Crystal record: Cd2InVAs4 (I-4)

The starting structure is that of CdSiAs2 (I-42d), with Si replaced by equal parts of In and V in one ordered arrangement.

Method
VASP relaxed the cell in PBE, with PBE PAW potentials (V_sv, As, Cd, In_d), a 500 eV cutoff, Gaussian smearing of 0.1 eV. A copy was also relaxed with the machine-learned potential PET-OMAD-S.

Computing times, on virtual CPUs of a shared server
Method | k-points | One run
PBE (VASP) | 8×8×8 | not given
r2SCAN (GPAW) | 8×8×8 | 6.2 min on 8 CPUs
PET-OMAD-S | n/a | under 1 s on 1 CPU
One run is the wall time to compute the 8-atom cell from scratch, at fixed geometry with those k-points, plus any analysis of its bands, orbitals and charges, which differs between methods.

Structure
The crystal is tetragonal (I-4). Its primitive cell in POSCAR format:
Cd2InVAs4
1.0
-3.0453 3.0453 5.8762
3.0453 -3.0453 5.8762
3.0453 3.0453 -5.8762
V As Cd In
1 4 2 1
Direct
0.25 0.75 0.5
0.59 0.0919 0.9531
0.9081 0.8612 0.4981
0.3631 0.41 0.5019
0.1388 0.6369 0.0469
0.75 0.25 0.5
0 0 0
0.5 0.5 0

V has 4 As at 2.37 Å; Cd has 4 As at 2.69 to 2.71 Å; In has 4 As at 2.68 Å.

Properties
Formation energy (eV/atom): PBE gives −0.041, PET-OMAD-S gives 0.013
Volume per atom (Å³): PBE gives 27.25, PET-OMAD-S gives 25.90
Bulk modulus (GPa): PET-OMAD-S gives 60

It has no band gap in PBE.

Stability
At 0 K, PET-OMAD-S finds no imaginary vibration in a supercell of 64 atoms.